Cubic TiWRuCu from first principles

This crystal was built from TiWRuAl (F-43m; itself made from TiRu2Al by substitution) by replacing Al by Cu.

Method
VASP relaxed the cell in PBEsol, with PBE PAW potentials (Ti_sv, Cu, Ru_pv, W_sv), a 500 eV cutoff, Gaussian smearing of 0.1 eV. A copy was also relaxed with the machine-learned potential PET-OMat-S.

Computing times, on virtual CPUs of a shared server
Method | k-points | One run
PBEsol (VASP) | 11×11×11 | 92 s on 1 CPU
r2SCAN (VASP) | 11×11×11 | 4.1 min on 2 CPUs
PET-OMat-S | n/a | under 1 s on 1 CPU
One run is the wall time to compute the 4-atom cell from scratch, at fixed geometry with those k-points, plus any analysis of its bands, orbitals and charges, which differs between methods.

A machine-learned potential finds that this structure, once disturbed, distorts and gains at least 197 meV per atom. The plasma energy is the unscreened one, from the bands' slopes on the Fermi surface, which was sampled on a fine grid of its own, and not on the k-mesh. It is not the plasmon's energy, which is shifted by transitions between bands. Among metals that have been measured, Drude fits to optical data mostly come within 10% of such values for simple and noble metals. They are up to about 40% lower for transition metals and their compounds, and lower still for strongly correlated ones. Spin-orbit coupling can matter with W: in tests on metals with 5d elements, it lowered the plasma energy by 5% typically and 17% at most. The spins were started parallel, and another order may lie lower.

Structure
The crystal is cubic (F-43m). Its primitive cell in POSCAR format:
TiWRuCu
1.0
0 3.0277 3.0277
3.0277 0 3.0277
3.0277 3.0277 0
Cu Ti Ru W
1 1 1 1
Direct
0 0 0
0.5 0.5 0.5
0.25 0.25 0.25
0.75 0.75 0.75

Stability
At 0 K, PBEsol finds no imaginary vibration at the zone centre, though PET-OMat-S finds almost no stiffness against one strain. In PBEsol it is unstable against its elements.

Properties
Formation energy (eV/atom): PBEsol gives 0.206, PET-OMat-S gives 0.216
Spin moment per atom (μB): PBEsol gives 0.13
Volume per atom (Å³): PBEsol gives 13.88, PET-OMat-S gives 14.40
Drude plasma energy (mean over directions), in eV: PBEsol gives 4.03

It has no band gap in PBEsol, and the states at the Fermi level are mainly W d and Ru d.